Relaxed structures: In5AsSb4

In In5AsSb4, every In atom was replaced by Al or Ga. Each began in the structure of In5AsSb4, and the atoms and the lattice relaxed within its symmetry.

In5AsSb4 (I-4), relaxed in PBEsol (VASP):
{"group": "I-4", "cell": {"a": 10.169, "c": 6.439}, "sites": [["As", "2a", 0, 0, 0], ["In", "2c", 0, 0.5, 0.25], ["In", "8g", 0.0956, 0.8078, 0.7648], ["Sb", "8g", 0.1002, 0.2963, 0.5]]}

In5AsSb4 (I-4), relaxed in LAK (VASP):
{"group": "I-4", "cell": {"a": 10.441, "c": 6.608}, "sites": [["As", "2a", 0, 0, 0], ["In", "2c", 0, 0.5, 0.25], ["In", "8g", 0.0956, 0.8085, 0.766], ["Sb", "8g", 0.1001, 0.2962, 0.4999]]}

In5AsSb4 (I-4), relaxed in LDA (SIESTA):
{"group": "I-4", "cell": {"a": 10.106, "c": 6.399}, "sites": [["As", "2a", 0, 0, 0], ["In", "2c", 0, 0.5, 0.25], ["In", "8g", 0.0957, 0.8076, 0.7642], ["Sb", "8g", 0.1002, 0.2965, 0.5001]]}

Al5AsSb4 (I-4), relaxed in r2SCAN (VASP):
{"group": "I-4", "cell": {"a": 9.61, "c": 6.08}, "sites": [["Al", "2c", 0, 0.5, 0.25], ["Al", "8g", 0.0946, 0.8097, 0.7665], ["As", "2a", 0, 0, 0], ["Sb", "8g", 0.1006, 0.296, 0.5004]]}

Al5AsSb4 (I-4), relaxed in LDA (SIESTA):
{"group": "I-4", "cell": {"a": 9.539, "c": 6.036}, "sites": [["Al", "2c", 0, 0.5, 0.25], ["Al", "8g", 0.0949, 0.8092, 0.7661], ["As", "2a", 0, 0, 0], ["Sb", "8g", 0.1005, 0.296, 0.5004]]}

Ga5AsSb4 (I-4), relaxed in LAK (VASP):
{"group": "I-4", "cell": {"a": 9.745, "c": 6.153}, "sites": [["As", "2a", 0, 0, 0], ["Ga", "2c", 0, 0.5, 0.25], ["Ga", "8g", 0.0944, 0.8098, 0.7658], ["Sb", "8g", 0.1009, 0.2964, 0.4998]]}

Ga5AsSb4 (I-4), relaxed in LDA (SIESTA):
{"group": "I-4", "cell": {"a": 9.475, "c": 5.994}, "sites": [["As", "2a", 0, 0, 0], ["Ga", "2c", 0, 0.5, 0.25], ["Ga", "8g", 0.0952, 0.8085, 0.7654], ["Sb", "8g", 0.1003, 0.2963, 0.4999]]}

Ga5AsSb4 (I-4), held on the lattice of In5AsSb4, relaxed in r2SCAN (VASP):
{"group": "I-4", "cell": {"a": 10.222, "c": 6.473}, "sites": [["As", "2a", 0, 0, 0], ["Ga", "2c", 0, 0.5, 0.25], ["Ga", "8g", 0.0956, 0.8089, 0.7642], ["Sb", "8g", 0.1005, 0.2971, 0.4989]]}

Ga5AsSb4 (I-4), held on the lattice of In5AsSb4, relaxed in PBEsol (VASP):
{"group": "I-4", "cell": {"a": 10.169, "c": 6.44}, "sites": [["As", "2a", 0, 0, 0], ["Ga", "2c", 0, 0.5, 0.25], ["Ga", "8g", 0.0956, 0.8088, 0.764], ["Sb", "8g", 0.1005, 0.2971, 0.499]]}

Ga5AsSb4 (I-4), held on the lattice of In5AsSb4, relaxed in LDA (SIESTA):
{"group": "I-4", "cell": {"a": 10.105, "c": 6.399}, "sites": [["As", "2a", 0, 0, 0], ["Ga", "2c", 0, 0.5, 0.25], ["Ga", "8g", 0.0958, 0.8084, 0.7634], ["Sb", "8g", 0.1005, 0.2972, 0.4991]]}
